Relaxed structures: Sr2CoMoO6

In Sr2CoMoO6, one Sr atom in 6 was replaced by Na, Ca or La. All runs used one cell of 30 atoms, in which the atoms and the lattice relaxed.

Sr2CoMoO6 (I4/m), spin-polarized, not the ground state, relaxed in HSE06:
{"group": "I4/m", "cell": {"a": 5.502, "c": 8.107}, "sites": [["Co", "2a", 0, 0, 0], ["Mo", "2b", 0, 0, 0.5], ["O", "4e", 0, 0, 0.2654], ["O", "8h", 0.2004, 0.7188, 0.5], ["Sr", "4d", 0, 0.5, 0.25]]}

Na substituting for Sr in Sr2CoMoO6 (I4/m), 1 in 6, spin-polarized, not the ground state, relaxed in r2SCAN:
{"group": "I-4", "cell": {"a": 5.508, "c": 23.806}, "sites": [["Co", "2a", 0, 0, 0], ["Co", "4e", 0, 0, 0.3341], ["Mo", "2b", 0, 0, 0.5], ["Mo", "4e", 0, 0, 0.1696], ["Na", "2c", 0, 0.5, 0.25], ["O", "4e", 0, 0, 0.0821], ["O", "4e", 0, 0, 0.2469], ["O", "4e", 0, 0, 0.4201], ["O", "8g", 0.2034, 0.7182, 0.4997], ["O", "8g", 0.2151, 0.7283, 0.8352], ["O", "8g", 0.2188, 0.733, 0.1652], ["Sr", "2d", 0, 0.5, 0.75], ["Sr", "4f", 0, 0.5, 0.0849], ["Sr", "4f", 0, 0.5, 0.5835]]}

Na substituting for Sr in Sr2CoMoO6 (I4/m), 1 in 6, spin-polarized, not the ground state, relaxed in PBEsol:
{"group": "I-4", "cell": {"a": 5.477, "c": 23.557}, "sites": [["Co", "2d", 0, 0.5, 0.75], ["Co", "4f", 0, 0.5, 0.0823], ["Mo", "2c", 0, 0.5, 0.25], ["Mo", "4f", 0, 0.5, 0.5812], ["Na", "2a", 0, 0, 0], ["O", "4f", 0, 0.5, 0.1686], ["O", "4f", 0, 0.5, 0.5017], ["O", "4f", 0, 0.5, 0.6651], ["O", "8g", 0.2067, 0.218, 0.2496], ["O", "8g", 0.2171, 0.2259, 0.5844], ["O", "8g", 0.2209, 0.2305, 0.9161], ["Sr", "2b", 0, 0, 0.5], ["Sr", "4e", 0, 0, 0.164], ["Sr", "4e", 0, 0, 0.3344]]}

Ca substituting for Sr in Sr2CoMoO6 (I4/m), 1 in 6, spin-polarized, not the ground state, relaxed in r2SCAN:
{"group": "I-4", "cell": {"a": 5.463, "c": 24.308}, "sites": [["Ca", "2a", 0, 0, 0], ["Co", "2d", 0, 0.5, 0.75], ["Co", "4f", 0, 0.5, 0.0826], ["Mo", "2c", 0, 0.5, 0.25], ["Mo", "4f", 0, 0.5, 0.582], ["O", "4f", 0, 0.5, 0.1705], ["O", "4f", 0, 0.5, 0.5034], ["O", "4f", 0, 0.5, 0.6614], ["O", "8g", 0.1939, 0.2062, 0.9199], ["O", "8g", 0.1964, 0.2096, 0.5835], ["O", "8g", 0.2047, 0.2161, 0.2498], ["Sr", "2b", 0, 0, 0.5], ["Sr", "4e", 0, 0, 0.1656], ["Sr", "4e", 0, 0, 0.3327]]}

Ca substituting for Sr in Sr2CoMoO6 (I4/m), 1 in 6, spin-polarized, not the ground state, relaxed in PBEsol:
{"group": "I-4", "cell": {"a": 5.47, "c": 23.68}, "sites": [["Ca", "2c", 0, 0.5, 0.25], ["Co", "2a", 0, 0, 0], ["Co", "4e", 0, 0, 0.3327], ["Mo", "2b", 0, 0, 0.5], ["Mo", "4e", 0, 0, 0.1679], ["O", "4e", 0, 0, 0.0866], ["O", "4e", 0, 0, 0.2486], ["O", "4e", 0, 0, 0.4184], ["O", "8g", 0.1974, 0.7087, 0.1701], ["O", "8g", 0.2003, 0.7122, 0.8339], ["O", "8g", 0.2118, 0.7213, 0.4998], ["Sr", "2d", 0, 0.5, 0.75], ["Sr", "4f", 0, 0.5, 0.0844], ["Sr", "4f", 0, 0.5, 0.5824]]}

Ca substituting for Sr in Sr2CoMoO6 (I4/m), 1 in 6, spin-polarized, not the ground state, relaxed in HSE06:
{"group": "I-4", "cell": {"a": 5.479, "c": 24.279}, "sites": [["Ca", "2a", 0, 0, 0], ["Co", "2d", 0, 0.5, 0.75], ["Co", "4f", 0, 0.5, 0.0826], ["Mo", "2c", 0, 0.5, 0.25], ["Mo", "4f", 0, 0.5, 0.582], ["O", "4f", 0, 0.5, 0.1714], ["O", "4f", 0, 0.5, 0.5042], ["O", "4f", 0, 0.5, 0.6606], ["O", "8g", 0.1904, 0.2088, 0.9198], ["O", "8g", 0.1925, 0.2122, 0.5835], ["O", "8g", 0.2006, 0.2181, 0.2498], ["Sr", "2b", 0, 0, 0.5], ["Sr", "4e", 0, 0, 0.1655], ["Sr", "4e", 0, 0, 0.3328]]}

La substituting for Sr in Sr2CoMoO6 (I4/m), 1 in 6, spin-polarized, not the ground state, relaxed in r2SCAN:
{"group": "I-4", "cell": {"a": 5.547, "c": 23.896}, "sites": [["Co", "2a", 0, 0, 0], ["Co", "4e", 0, 0, 0.3336], ["La", "2c", 0, 0.5, 0.25], ["Mo", "2b", 0, 0, 0.5], ["Mo", "4e", 0, 0, 0.1659], ["O", "4e", 0, 0, 0.0871], ["O", "4e", 0, 0, 0.2485], ["O", "4e", 0, 0, 0.4187], ["O", "8g", 0.1925, 0.7101, 0.1696], ["O", "8g", 0.1981, 0.7168, 0.8326], ["O", "8g", 0.2177, 0.7295, 0.5001], ["Sr", "2d", 0, 0.5, 0.75], ["Sr", "4f", 0, 0.5, 0.0818], ["Sr", "4f", 0, 0.5, 0.5813]]}

La substituting for Sr in Sr2CoMoO6 (I4/m), 1 in 6, spin-polarized, not the ground state, relaxed in PBEsol:
{"group": "I-4", "cell": {"a": 5.499, "c": 23.719}, "sites": [["Co", "2a", 0, 0, 0], ["Co", "4e", 0, 0, 0.334], ["La", "2c", 0, 0.5, 0.25], ["Mo", "2b", 0, 0, 0.5], ["Mo", "4e", 0, 0, 0.1659], ["O", "4e", 0, 0, 0.086], ["O", "4e", 0, 0, 0.2484], ["O", "4e", 0, 0, 0.4185], ["O", "8g", 0.1964, 0.7081, 0.1696], ["O", "8g", 0.2011, 0.7151, 0.8328], ["O", "8g", 0.2131, 0.7234, 0.5001], ["Sr", "2d", 0, 0.5, 0.75], ["Sr", "4f", 0, 0.5, 0.082], ["Sr", "4f", 0, 0.5, 0.5816]]}
